Relaxed structures: C5H9NO6S

A uniaxial stress strained C5H9NO6S along [001]. Positive strain is tensile. The atoms and the rest of the lattice relaxed, so that the only stress is the imposed one.

C5H9NO6S (P-1), relaxed in HSE06+D3 (VASP):
{"group": "P-1", "cell": {"a": 5.65, "b": 8.931, "c": 9.62, "alpha": 111.1, "beta": 101.54, "gamma": 100.17}, "sites": [["C", "2i", 0.0807, 0.1992, 0.5997], ["C", "2i", 0.1456, 0.7984, 0.3333], ["C", "2i", 0.2882, 0.1713, 0.0696], ["C", "2i", 0.397, 0.6161, 0.6762], ["C", "2i", 0.4069, 0.216, 0.24], ["H", "2i", 0.1192, 0.2583, 0.9353], ["H", "2i", 0.2437, 0.5995, 0.8854], ["H", "2i", 0.2542, 0.2203, 0.2947], ["H", "2i", 0.3206, 0.5942, 0.5548], ["H", "2i", 0.3606, 0.9431, 0.8058], ["H", "2i", 0.3688, 0.9708, 0.2135], ["H", "2i", 0.4062, 0.8873, 0.6275], ["H", "2i", 0.4329, 0.2112, 0.6498], ["H", "2i", 0.4858, 0.518, 0.6787], ["N", "2i", 0.4902, 0.9198, 0.7445], ["O", "2i", 0.0541, 0.1728, 0.4635], ["O", "2i", 0.1201, 0.7928, 0.1994], ["O", "2i", 0.2361, 0.2973, 0.044], ["O", "2i", 0.2441, 0.0301, 0.9711], ["O", "2i", 0.2909, 0.2217, 0.7006], ["O", "2i", 0.3484, 0.8095, 0.4238], ["S", "2i", 0.1293, 0.601, 0.75]]}

C5H9NO6S (P-1), relaxed in rVV10 (our DFT code):
{"group": "P-1", "cell": {"a": 5.689, "b": 8.75, "c": 9.656, "alpha": 111.59, "beta": 101.61, "gamma": 99.28}, "sites": [["C", "2i", 0.0825, 0.2012, 0.604], ["C", "2i", 0.144, 0.795, 0.3291], ["C", "2i", 0.291, 0.1757, 0.0753], ["C", "2i", 0.3889, 0.6099, 0.6695], ["C", "2i", 0.4127, 0.2201, 0.246], ["H", "2i", 0.1247, 0.2677, 0.9416], ["H", "2i", 0.2366, 0.5991, 0.8828], ["H", "2i", 0.2635, 0.226, 0.3037], ["H", "2i", 0.3117, 0.588, 0.548], ["H", "2i", 0.3548, 0.9465, 0.8051], ["H", "2i", 0.3738, 0.9649, 0.2127], ["H", "2i", 0.4004, 0.8917, 0.6251], ["H", "2i", 0.4349, 0.2135, 0.655], ["H", "2i", 0.4741, 0.5069, 0.672], ["N", "2i", 0.4844, 0.9232, 0.7427], ["O", "2i", 0.059, 0.1726, 0.4667], ["O", "2i", 0.12, 0.7863, 0.1932], ["O", "2i", 0.2418, 0.03, 0.9749], ["O", "2i", 0.2422, 0.3086, 0.0516], ["O", "2i", 0.293, 0.2247, 0.7075], ["O", "2i", 0.3481, 0.8091, 0.4217], ["S", "2i", 0.1204, 0.6018, 0.7468]]}

C5H9NO6S (P-1), relaxed in r2SCAN+D3(BJ) (our DFT code):
{"group": "P-1", "cell": {"a": 5.627, "b": 8.692, "c": 9.636, "alpha": 111.08, "beta": 102.11, "gamma": 99.18}, "sites": [["C", "2i", 0.0823, 0.1994, 0.6038], ["C", "2i", 0.1451, 0.7972, 0.3302], ["C", "2i", 0.2909, 0.1747, 0.0739], ["C", "2i", 0.3908, 0.6107, 0.6715], ["C", "2i", 0.4119, 0.2191, 0.2443], ["H", "2i", 0.1242, 0.2653, 0.9394], ["H", "2i", 0.2412, 0.5968, 0.8827], ["H", "2i", 0.2607, 0.2238, 0.2999], ["H", "2i", 0.3124, 0.5899, 0.5507], ["H", "2i", 0.352, 0.9441, 0.8036], ["H", "2i", 0.3767, 0.966, 0.2127], ["H", "2i", 0.3984, 0.8915, 0.626], ["H", "2i", 0.4346, 0.2103, 0.6536], ["H", "2i", 0.4786, 0.5084, 0.6739], ["N", "2i", 0.4823, 0.9223, 0.7427], ["O", "2i", 0.0573, 0.1731, 0.468], ["O", "2i", 0.1192, 0.7885, 0.1953], ["O", "2i", 0.2418, 0.3061, 0.0487], ["O", "2i", 0.2431, 0.03, 0.9757], ["O", "2i", 0.2933, 0.2207, 0.7058], ["O", "2i", 0.3497, 0.8106, 0.4224], ["S", "2i", 0.1231, 0.6003, 0.7477]]}

C5H9NO6S (P-1), -1.5% uniaxial strain along [001], relaxed in HSE06+D3 (VASP):
{"group": "P-1", "cell": {"a": 5.666, "b": 8.931, "c": 9.476, "alpha": 110.42, "beta": 100.81, "gamma": 100.67}, "sites": [["C", "2i", 0.077, 0.1992, 0.5988], ["C", "2i", 0.1491, 0.7975, 0.3325], ["C", "2i", 0.2884, 0.1731, 0.0685], ["C", "2i", 0.398, 0.6153, 0.6785], ["C", "2i", 0.4077, 0.2172, 0.2396], ["H", "2i", 0.1164, 0.2597, 0.934], ["H", "2i", 0.2398, 0.5989, 0.8903], ["H", "2i", 0.256, 0.2208, 0.2963], ["H", "2i", 0.3247, 0.5927, 0.5557], ["H", "2i", 0.3593, 0.94, 0.8068], ["H", "2i", 0.3705, 0.9725, 0.2126], ["H", "2i", 0.4078, 0.887, 0.6272], ["H", "2i", 0.4277, 0.2109, 0.6493], ["H", "2i", 0.4869, 0.5185, 0.6835], ["N", "2i", 0.4896, 0.9181, 0.7449], ["O", "2i", 0.052, 0.1723, 0.461], ["O", "2i", 0.125, 0.7911, 0.1967], ["O", "2i", 0.2362, 0.2987, 0.042], ["O", "2i", 0.2428, 0.0324, 0.9705], ["O", "2i", 0.2849, 0.2215, 0.7002], ["O", "2i", 0.3504, 0.8093, 0.4235], ["S", "2i", 0.1291, 0.6, 0.753]]}

C5H9NO6S (P-1), -1.5% uniaxial strain along [001], relaxed in rVV10 (our DFT code):
{"group": "P-1", "cell": {"a": 5.708, "b": 8.744, "c": 9.513, "alpha": 111.57, "beta": 101.01, "gamma": 99.44}, "sites": [["C", "2i", 0.0781, 0.2019, 0.6062], ["C", "2i", 0.1477, 0.7928, 0.3249], ["C", "2i", 0.2931, 0.1791, 0.0772], ["C", "2i", 0.3847, 0.608, 0.6675], ["C", "2i", 0.4166, 0.223, 0.2491], ["H", "2i", 0.1242, 0.2714, 0.9444], ["H", "2i", 0.2336, 0.6021, 0.8865], ["H", "2i", 0.2696, 0.2299, 0.3097], ["H", "2i", 0.3079, 0.5855, 0.5445], ["H", "2i", 0.3518, 0.9437, 0.8041], ["H", "2i", 0.376, 0.9667, 0.2112], ["H", "2i", 0.4023, 0.8918, 0.6227], ["H", "2i", 0.429, 0.2143, 0.658], ["H", "2i", 0.4682, 0.5044, 0.6699], ["N", "2i", 0.4828, 0.9215, 0.7414], ["O", "2i", 0.0557, 0.1721, 0.4668], ["O", "2i", 0.124, 0.7822, 0.1866], ["O", "2i", 0.2411, 0.033, 0.9758], ["O", "2i", 0.2452, 0.3124, 0.0539], ["O", "2i", 0.2865, 0.2256, 0.7106], ["O", "2i", 0.3507, 0.8081, 0.4182], ["S", "2i", 0.1183, 0.6027, 0.7482]]}

C5H9NO6S (P-1), -1.5% uniaxial strain along [001], relaxed in r2SCAN+D3(BJ) (our DFT code):
{"group": "P-1", "cell": {"a": 5.643, "b": 8.688, "c": 9.5, "alpha": 110.91, "beta": 101.52, "gamma": 99.39}, "sites": [["C", "2i", 0.0789, 0.1998, 0.605], ["C", "2i", 0.148, 0.7954, 0.3271], ["C", "2i", 0.2926, 0.1778, 0.075], ["C", "2i", 0.388, 0.6091, 0.6704], ["C", "2i", 0.4148, 0.2215, 0.2463], ["H", "2i", 0.1235, 0.2686, 0.9409], ["H", "2i", 0.2379, 0.5978, 0.886], ["H", "2i", 0.2652, 0.2268, 0.3044], ["H", "2i", 0.3104, 0.588, 0.5483], ["H", "2i", 0.3499, 0.9416, 0.8031], ["H", "2i", 0.3781, 0.9677, 0.2113], ["H", "2i", 0.4007, 0.8917, 0.6242], ["H", "2i", 0.4299, 0.2109, 0.6556], ["H", "2i", 0.4744, 0.5067, 0.6732], ["N", "2i", 0.4815, 0.9208, 0.7419], ["O", "2i", 0.0551, 0.1724, 0.4673], ["O", "2i", 0.1226, 0.785, 0.1901], ["O", "2i", 0.2424, 0.033, 0.9761], ["O", "2i", 0.2443, 0.3095, 0.0498], ["O", "2i", 0.2879, 0.2215, 0.7079], ["O", "2i", 0.3516, 0.8101, 0.4201], ["S", "2i", 0.1214, 0.6007, 0.7493]]}

C5H9NO6S (P-1), +1.5% uniaxial strain along [001], relaxed in HSE06+D3 (VASP):
{"group": "P-1", "cell": {"a": 5.632, "b": 8.913, "c": 9.763, "alpha": 110.77, "beta": 102.24, "gamma": 99.95}, "sites": [["C", "2i", 0.0829, 0.1987, 0.5973], ["C", "2i", 0.1441, 0.8009, 0.3379], ["C", "2i", 0.2852, 0.1688, 0.0673], ["C", "2i", 0.4026, 0.6173, 0.6802], ["C", "2i", 0.4027, 0.2138, 0.2362], ["H", "2i", 0.117, 0.2551, 0.9319], ["H", "2i", 0.2476, 0.5965, 0.8836], ["H", "2i", 0.2481, 0.2168, 0.2881], ["H", "2i", 0.3265, 0.5955, 0.5602], ["H", "2i", 0.3626, 0.9446, 0.8069], ["H", "2i", 0.3683, 0.97, 0.215], ["H", "2i", 0.4033, 0.8866, 0.6306], ["H", "2i", 0.436, 0.209, 0.6457], ["H", "2i", 0.494, 0.5201, 0.6841], ["N", "2i", 0.4908, 0.9206, 0.7461], ["O", "2i", 0.0552, 0.1759, 0.4637], ["O", "2i", 0.1183, 0.7977, 0.2065], ["O", "2i", 0.2305, 0.2942, 0.0406], ["O", "2i", 0.2445, 0.0282, 0.9707], ["O", "2i", 0.2947, 0.2186, 0.6963], ["O", "2i", 0.3479, 0.8105, 0.4275], ["S", "2i", 0.1325, 0.5992, 0.75]]}

C5H9NO6S (P-1), +1.5% uniaxial strain along [001], relaxed in rVV10 (our DFT code):
{"group": "P-1", "cell": {"a": 5.673, "b": 8.741, "c": 9.802, "alpha": 111.65, "beta": 102.24, "gamma": 98.9}, "sites": [["C", "2i", 0.0854, 0.2003, 0.6018], ["C", "2i", 0.1416, 0.7975, 0.3333], ["C", "2i", 0.2885, 0.1725, 0.0733], ["C", "2i", 0.3939, 0.611, 0.6725], ["C", "2i", 0.4088, 0.218, 0.2429], ["H", "2i", 0.1237, 0.2634, 0.9385], ["H", "2i", 0.2415, 0.5981, 0.881], ["H", "2i", 0.2578, 0.2235, 0.298], ["H", "2i", 0.3162, 0.5888, 0.5522], ["H", "2i", 0.3572, 0.9488, 0.8056], ["H", "2i", 0.3728, 0.9641, 0.2147], ["H", "2i", 0.3982, 0.8904, 0.6272], ["H", "2i", 0.4388, 0.2119, 0.6517], ["H", "2i", 0.481, 0.5084, 0.6756], ["N", "2i", 0.4854, 0.9241, 0.7436], ["O", "2i", 0.0608, 0.1739, 0.4667], ["O", "2i", 0.1173, 0.7916, 0.2], ["O", "2i", 0.2378, 0.3047, 0.0486], ["O", "2i", 0.2426, 0.0267, 0.9743], ["O", "2i", 0.2976, 0.2223, 0.7039], ["O", "2i", 0.3465, 0.8095, 0.4248], ["S", "2i", 0.1238, 0.6013, 0.7467]]}

C5H9NO6S (P-1), +1.5% uniaxial strain along [001], relaxed in r2SCAN+D3(BJ) (our DFT code):
{"group": "P-1", "cell": {"a": 5.61, "b": 8.688, "c": 9.79, "alpha": 110.93, "beta": 102.78, "gamma": 98.97}, "sites": [["C", "2i", 0.0851, 0.1984, 0.601], ["C", "2i", 0.143, 0.7998, 0.3349], ["C", "2i", 0.2879, 0.1714, 0.0713], ["C", "2i", 0.397, 0.612, 0.6754], ["C", "2i", 0.4072, 0.2166, 0.2403], ["H", "2i", 0.1228, 0.2608, 0.9356], ["H", "2i", 0.2455, 0.5949, 0.8809], ["H", "2i", 0.2537, 0.22, 0.2928], ["H", "2i", 0.3187, 0.5909, 0.5559], ["H", "2i", 0.3548, 0.946, 0.8048], ["H", "2i", 0.3756, 0.9652, 0.2146], ["H", "2i", 0.3957, 0.8901, 0.6289], ["H", "2i", 0.4384, 0.2082, 0.6495], ["H", "2i", 0.4872, 0.5108, 0.6792], ["N", "2i", 0.4835, 0.9232, 0.7442], ["O", "2i", 0.0587, 0.1749, 0.4677], ["O", "2i", 0.1168, 0.7939, 0.2028], ["O", "2i", 0.2367, 0.3019, 0.0449], ["O", "2i", 0.2434, 0.027, 0.9748], ["O", "2i", 0.2979, 0.2179, 0.7013], ["O", "2i", 0.3485, 0.8112, 0.4261], ["S", "2i", 0.1266, 0.5989, 0.7475]]}

C5H9NO6S (P-1), +3% uniaxial strain along [001], relaxed in HSE06+D3 (VASP):
{"group": "P-1", "cell": {"a": 5.619, "b": 8.898, "c": 9.907, "alpha": 110.75, "beta": 102.96, "gamma": 99.55}, "sites": [["C", "2i", 0.0847, 0.1981, 0.5953], ["C", "2i", 0.1424, 0.8028, 0.3414], ["C", "2i", 0.2828, 0.1662, 0.0655], ["C", "2i", 0.3989, 0.2118, 0.2332], ["C", "2i", 0.4071, 0.6187, 0.6829], ["H", "2i", 0.1165, 0.252, 0.9292], ["H", "2i", 0.2426, 0.2143, 0.2823], ["H", "2i", 0.252, 0.595, 0.8814], ["H", "2i", 0.3306, 0.597, 0.5641], ["H", "2i", 0.3654, 0.9472, 0.8075], ["H", "2i", 0.3668, 0.969, 0.2163], ["H", "2i", 0.4017, 0.8863, 0.6329], ["H", "2i", 0.439, 0.2077, 0.6426], ["H", "2i", 0.4999, 0.4782, 0.3127], ["N", "2i", 0.4923, 0.922, 0.7473], ["O", "2i", 0.0552, 0.1772, 0.4637], ["O", "2i", 0.1155, 0.8018, 0.2124], ["O", "2i", 0.2267, 0.2912, 0.0379], ["O", "2i", 0.2449, 0.0257, 0.9703], ["O", "2i", 0.2985, 0.2168, 0.693], ["O", "2i", 0.3473, 0.8109, 0.4302], ["S", "2i", 0.1357, 0.5991, 0.7497]]}

C5H9NO6S (P-1), +3% uniaxial strain along [001], relaxed in rVV10 (our DFT code):
{"group": "P-1", "cell": {"a": 5.658, "b": 8.74, "c": 9.946, "alpha": 111.68, "beta": 102.97, "gamma": 98.7}, "sites": [["C", "2i", 0.0876, 0.1999, 0.5998], ["C", "2i", 0.1395, 0.7988, 0.3369], ["C", "2i", 0.2861, 0.1699, 0.0714], ["C", "2i", 0.3978, 0.6128, 0.6744], ["C", "2i", 0.4046, 0.2155, 0.2399], ["H", "2i", 0.124, 0.2612, 0.9365], ["H", "2i", 0.2448, 0.5959, 0.8776], ["H", "2i", 0.2515, 0.2202, 0.292], ["H", "2i", 0.3198, 0.5911, 0.5553], ["H", "2i", 0.361, 0.9516, 0.8065], ["H", "2i", 0.3698, 0.9625, 0.2156], ["H", "2i", 0.3973, 0.8904, 0.6296], ["H", "2i", 0.4423, 0.211, 0.6487], ["H", "2i", 0.4861, 0.5104, 0.6775], ["N", "2i", 0.4879, 0.9259, 0.745], ["O", "2i", 0.061, 0.1748, 0.4665], ["O", "2i", 0.1139, 0.7941, 0.2057], ["O", "2i", 0.2344, 0.302, 0.0467], ["O", "2i", 0.2429, 0.0246, 0.9731], ["O", "2i", 0.3021, 0.2211, 0.7007], ["O", "2i", 0.3458, 0.8097, 0.4277], ["S", "2i", 0.1261, 0.6008, 0.7452]]}

C5H9NO6S (P-1), +3% uniaxial strain along [001], relaxed in r2SCAN+D3(BJ) (our DFT code):
{"group": "P-1", "cell": {"a": 5.597, "b": 8.687, "c": 9.934, "alpha": 110.9, "beta": 103.5, "gamma": 98.75}, "sites": [["C", "2i", 0.0868, 0.1978, 0.5988], ["C", "2i", 0.1412, 0.8016, 0.3387], ["C", "2i", 0.2852, 0.1686, 0.0694], ["C", "2i", 0.4013, 0.6137, 0.6778], ["C", "2i", 0.4031, 0.2141, 0.2371], ["H", "2i", 0.1224, 0.2579, 0.9333], ["H", "2i", 0.2478, 0.2166, 0.2869], ["H", "2i", 0.2492, 0.593, 0.8782], ["H", "2i", 0.3226, 0.5928, 0.5595], ["H", "2i", 0.358, 0.9486, 0.8058], ["H", "2i", 0.3736, 0.9639, 0.2157], ["H", "2i", 0.3938, 0.8898, 0.6315], ["H", "2i", 0.4415, 0.2071, 0.6462], ["H", "2i", 0.4929, 0.5129, 0.682], ["N", "2i", 0.4853, 0.9246, 0.7457], ["O", "2i", 0.0583, 0.1757, 0.4673], ["O", "2i", 0.1138, 0.7977, 0.2088], ["O", "2i", 0.2327, 0.2988, 0.0427], ["O", "2i", 0.2434, 0.0246, 0.9739], ["O", "2i", 0.302, 0.2164, 0.6979], ["O", "2i", 0.348, 0.8117, 0.429], ["S", "2i", 0.1293, 0.5985, 0.7466]]}

C5H9NO6S (P-1), +3% uniaxial strain along [001], other dimensions held, relaxed in HSE06+D3 (VASP):
{"group": "P-1", "cell": {"a": 5.657, "b": 8.936, "c": 9.909, "alpha": 111.55, "beta": 101.88, "gamma": 99.68}, "sites": [["C", "2i", 0.0874, 0.1969, 0.5966], ["C", "2i", 0.1398, 0.8044, 0.3396], ["C", "2i", 0.2821, 0.1635, 0.0667], ["C", "2i", 0.3975, 0.2131, 0.2345], ["C", "2i", 0.4123, 0.6166, 0.6839], ["H", "2i", 0.1154, 0.246, 0.9302], ["H", "2i", 0.2426, 0.2166, 0.2853], ["H", "2i", 0.2526, 0.6056, 0.8857], ["H", "2i", 0.3396, 0.591, 0.5644], ["H", "2i", 0.3661, 0.9443, 0.8061], ["H", "2i", 0.3686, 0.9718, 0.2193], ["H", "2i", 0.404, 0.8816, 0.6308], ["H", "2i", 0.4386, 0.2061, 0.644], ["H", "2i", 0.4949, 0.4789, 0.3095], ["N", "2i", 0.4929, 0.9188, 0.7451], ["O", "2i", 0.0622, 0.1773, 0.4657], ["O", "2i", 0.116, 0.8057, 0.2118], ["O", "2i", 0.2236, 0.2864, 0.0384], ["O", "2i", 0.2465, 0.022, 0.9721], ["O", "2i", 0.2969, 0.2142, 0.6934], ["O", "2i", 0.3406, 0.8105, 0.4267], ["S", "2i", 0.1401, 0.5996, 0.7503]]}

C5H9NO6S (P-1), +3% uniaxial strain along [001], other dimensions held, relaxed in rVV10 (our DFT code):
{"group": "P-1", "cell": {"a": 5.696, "b": 8.783, "c": 9.949, "alpha": 112.22, "beta": 101.95, "gamma": 98.91}, "sites": [["C", "2i", 0.0896, 0.1986, 0.6011], ["C", "2i", 0.1378, 0.8012, 0.3352], ["C", "2i", 0.2864, 0.1683, 0.073], ["C", "2i", 0.4007, 0.6099, 0.6756], ["C", "2i", 0.4052, 0.2179, 0.2416], ["H", "2i", 0.122, 0.2552, 0.9375], ["H", "2i", 0.2444, 0.6039, 0.8818], ["H", "2i", 0.2539, 0.2237, 0.2955], ["H", "2i", 0.3255, 0.5846, 0.556], ["H", "2i", 0.36, 0.9475, 0.8048], ["H", "2i", 0.3733, 0.9667, 0.219], ["H", "2i", 0.3974, 0.885, 0.6273], ["H", "2i", 0.4411, 0.2089, 0.6497], ["H", "2i", 0.4889, 0.509, 0.6805], ["N", "2i", 0.4865, 0.9215, 0.7425], ["O", "2i", 0.0669, 0.1758, 0.4688], ["O", "2i", 0.115, 0.7994, 0.2053], ["O", "2i", 0.2309, 0.2978, 0.0471], ["O", "2i", 0.246, 0.0223, 0.976], ["O", "2i", 0.2999, 0.2181, 0.7009], ["O", "2i", 0.3402, 0.8102, 0.4244], ["S", "2i", 0.1288, 0.6, 0.7465]]}

C5H9NO6S (P-1), +3% uniaxial strain along [001], other dimensions held, relaxed in r2SCAN+D3(BJ) (our DFT code):
{"group": "P-1", "cell": {"a": 5.634, "b": 8.724, "c": 9.935, "alpha": 111.59, "beta": 102.38, "gamma": 98.79}, "sites": [["C", "2i", 0.0897, 0.196, 0.5998], ["C", "2i", 0.1386, 0.8042, 0.3373], ["C", "2i", 0.2849, 0.1661, 0.0707], ["C", "2i", 0.4023, 0.216, 0.2385], ["C", "2i", 0.4068, 0.6112, 0.6791], ["H", "2i", 0.1205, 0.2512, 0.934], ["H", "2i", 0.2484, 0.2196, 0.29], ["H", "2i", 0.2493, 0.6021, 0.8821], ["H", "2i", 0.3323, 0.5864, 0.5602], ["H", "2i", 0.3579, 0.9452, 0.8042], ["H", "2i", 0.3765, 0.9676, 0.2192], ["H", "2i", 0.3954, 0.8846, 0.6292], ["H", "2i", 0.4412, 0.2048, 0.647], ["H", "2i", 0.4988, 0.512, 0.6856], ["N", "2i", 0.4849, 0.9208, 0.7432], ["O", "2i", 0.0656, 0.1757, 0.4692], ["O", "2i", 0.1144, 0.8029, 0.2086], ["O", "2i", 0.2289, 0.2938, 0.0426], ["O", "2i", 0.246, 0.0212, 0.9766], ["O", "2i", 0.3004, 0.2131, 0.6978], ["O", "2i", 0.3411, 0.8119, 0.4258], ["S", "2i", 0.1335, 0.5981, 0.7472]]}
